Relaxed structures: Pb3Ti2SnO9

One point defect at a time was put into Pb3Ti2SnO9: Ti vacancy (site 2 of 2); H interstitial. The perfect cell has 30 atoms. Its lattice was held, and the atoms relaxed.

A neutral Ti vacancy (site 2 of 2) in Pb3Ti2SnO9 (P4mm), 30-atom cell, spin-polarized, relaxed in r2SCAN (VASP):
29
Lattice="3.961 -3.961 0 3.961 3.961 0 -3.961 0 12.4411" pbc="T T T"
O 1.981 -1.981 0.148
O 1.981 1.981 0.143
Pb 0 0 0.629
Pb 3.961 0 0.629
O 3.952 -1.981 2.105
O 1.981 -0.009 2.105
O 5.942 0.009 2.105
O 3.97 1.981 2.105
Ti 1.981 -1.981 2.391
Ti 1.981 1.981 2.387
O 1.981 1.981 4.118
O 1.981 -1.981 4.161
Pb 0 0 4.957
Pb 3.961 0 4.957
O 1.981 -3.853 6.112
O 0.108 -1.981 6.112
O 3.853 -1.981 6.112
O 1.981 -0.108 6.112
Ti 1.981 -1.981 6.517
O 1.981 -1.981 8.348
O 1.981 1.981 8.459
Pb 0 0 8.615
Pb 3.961 0 8.615
O 0.008 -1.981 10.208
O -1.981 0.008 10.208
O 1.981 -0.008 10.208
O -0.008 1.981 10.208
Sn 1.981 -1.981 10.606
Sn 1.981 1.981 10.615

A neutral Ti vacancy (site 2 of 2) in Pb3Ti2SnO9 (P4mm), 30-atom cell, spin-polarized, relaxed in PBEsol (VASP):
29
Lattice="3.9428 -3.9428 0 3.9428 3.9428 0 -3.9428 0 12.4322" pbc="T T T"
O 1.971 -1.971 0.152
O 1.971 1.971 0.166
Pb 0 0 0.638
Pb 3.943 0 0.638
O 3.933 -1.971 2.116
O 1.971 -0.01 2.116
O 5.914 0.01 2.116
O 3.953 1.971 2.116
Ti 1.971 -1.971 2.406
Ti 1.971 1.971 2.398
O 1.971 1.971 4.126
O 1.971 -1.971 4.173
Pb 0 0 4.943
Pb 3.943 0 4.943
O 1.971 -3.84 6.099
O 0.103 -1.971 6.099
O 3.84 -1.971 6.099
O 1.971 -0.103 6.099
Ti 1.971 -1.971 6.509
O 1.971 -1.971 8.334
O 1.971 1.971 8.454
Pb 0 0 8.596
Pb 3.943 0 8.596
O 0.013 -1.971 10.183
O -1.971 0.013 10.183
O 1.971 -0.013 10.183
O -0.013 1.971 10.183
Sn 1.971 -1.971 10.618
Sn 1.971 1.971 10.602

A neutral H interstitial in Pb3Ti2SnO9 (P4mm), 30-atom cell, spin-polarized, relaxed in r2SCAN (VASP):
{"group": "I4mm", "cell": {"a": 5.602, "c": 24.882}, "sites": [["H", "2a", 0, 0, 0.9508], ["O", "4b", 0, 0.5, 0.0071], ["O", "4b", 0, 0.5, 0.1694], ["O", "4b", 0, 0.5, 0.3314], ["O", "8c", 0.246, 0.246, 0.4089], ["O", "8c", 0.2477, 0.2477, 0.5881], ["O", "8c", 0.2497, 0.2497, 0.7488], ["Pb", "2a", 0, 0, 0.0288], ["Pb", "2a", 0, 0, 0.1856], ["Pb", "2a", 0, 0, 0.3455], ["Pb", "2a", 0, 0, 0.5237], ["Pb", "2a", 0, 0, 0.6845], ["Pb", "2a", 0, 0, 0.8448], ["Sn", "4b", 0, 0.5, 0.427], ["Ti", "4b", 0, 0.5, 0.0974], ["Ti", "4b", 0, 0.5, 0.2595]]}

A neutral H interstitial in Pb3Ti2SnO9 (P4mm), 30-atom cell, spin-polarized, relaxed in PBEsol (VASP):
{"group": "I4mm", "cell": {"a": 5.576, "c": 24.864}, "sites": [["H", "2a", 0, 0, 0.9506], ["O", "4b", 0, 0.5, 0.0077], ["O", "4b", 0, 0.5, 0.1697], ["O", "4b", 0, 0.5, 0.3313], ["O", "8c", 0.2463, 0.2463, 0.408], ["O", "8c", 0.2479, 0.2479, 0.5883], ["O", "8c", 0.2498, 0.2498, 0.7486], ["Pb", "2a", 0, 0, 0.0288], ["Pb", "2a", 0, 0, 0.1856], ["Pb", "2a", 0, 0, 0.3446], ["Pb", "2a", 0, 0, 0.5244], ["Pb", "2a", 0, 0, 0.6847], ["Pb", "2a", 0, 0, 0.8445], ["Sn", "4b", 0, 0.5, 0.4275], ["Ti", "4b", 0, 0.5, 0.0979], ["Ti", "4b", 0, 0.5, 0.2596]]}
